Tetragonal Zr2Cu2Si2AsP from first principles

The starting structure is a calculated one from the Open Quantum Materials Database.

We optimised the atoms and lattice with plane-wave r2SCAN in our DFT code, keeping the symmetry. For comparison we relaxed it with the hybrid HSE06 (our DFT code) and PBEsol (our DFT code).

Computing times, on virtual CPUs of a shared AMD EPYC server
Method | k-points | One run
r2SCAN (our DFT code) | 10×10×4 | 71 s on 1 CPU
PBEsol (our DFT code) | 10×10×4 | 51 s on 1 CPU
r2SCAN-L (VASP) | 10×10×4 | not given
LAK (VASP) | 10×10×4 | not given
HSE06 (our DFT code) | 8×8×3 | 45 s on 4 CPUs
HISS+SOC (our DFT code) | 8×8×3 | 2.6 min on 12 CPUs
One run is the wall time to compute the 8-atom cell from scratch, at fixed geometry with those k-points, plus any analysis of its bands, orbitals and charges, which differs between methods.

The formation energy's elemental references include orthorhombic P. The resistivity is only the part that phonons cause in a perfect, ordered crystal, by the Boltzmann equation with harmonic phonons and no thermal expansion. In tests, half of 74 compounds measured 1.1 to 2 times r2SCAN's value, or 1.2 to 2.1 times PBEsol's, in part from their defects. A quarter measured more, carbides often several times as much, and a few about a third less than was computed. The mean over directions is the inverse of the mean conductivity, and is near a polycrystal's value. HSE06 tends to make a metal's bands too wide and its moments too large, so a GGA is often nearer to measurement. The density of states is a broadened average over interpolated bands, and can be 20% or more from the value at the Fermi level itself.

The crystal is tetragonal (P4mm). Its primitive cell in extended XYZ format, in Å:
8
Lattice="3.6136 0 0 0 3.6136 0 0 0 9.6184" pbc="T T T"
Si 1.807 0 2.168
Si 0 1.807 2.168
P 1.807 1.807 8.653
Cu 1.807 0 7.086
Cu 0 1.807 7.086
As 0 0 5.341
Zr 0 0 0.001
Zr 1.807 1.807 4.326

Property | r2SCAN | HSE06 | PBEsol
Formation energy (eV/atom) | −0.735 | −0.777 | −0.754
Volume per atom (Å³) | 15.70 | 15.63 | 15.26
Resistivity from phonons at 300 K (mean over directions), in μΩ cm | 17.0 | n/a | 17.2
Bulk modulus (GPa) | n/a | 139 | 146
Density of states at E_F (states/eV per atom) | 0.16 | 0.11 | 0.17
Shear modulus (GPa) | n/a | 94 | 92

It has no band gap in r2SCAN. It has none in HSE06 or HISS+SOC either.

At 0 K, r2SCAN finds no imaginary vibration in a supercell of 256 atoms.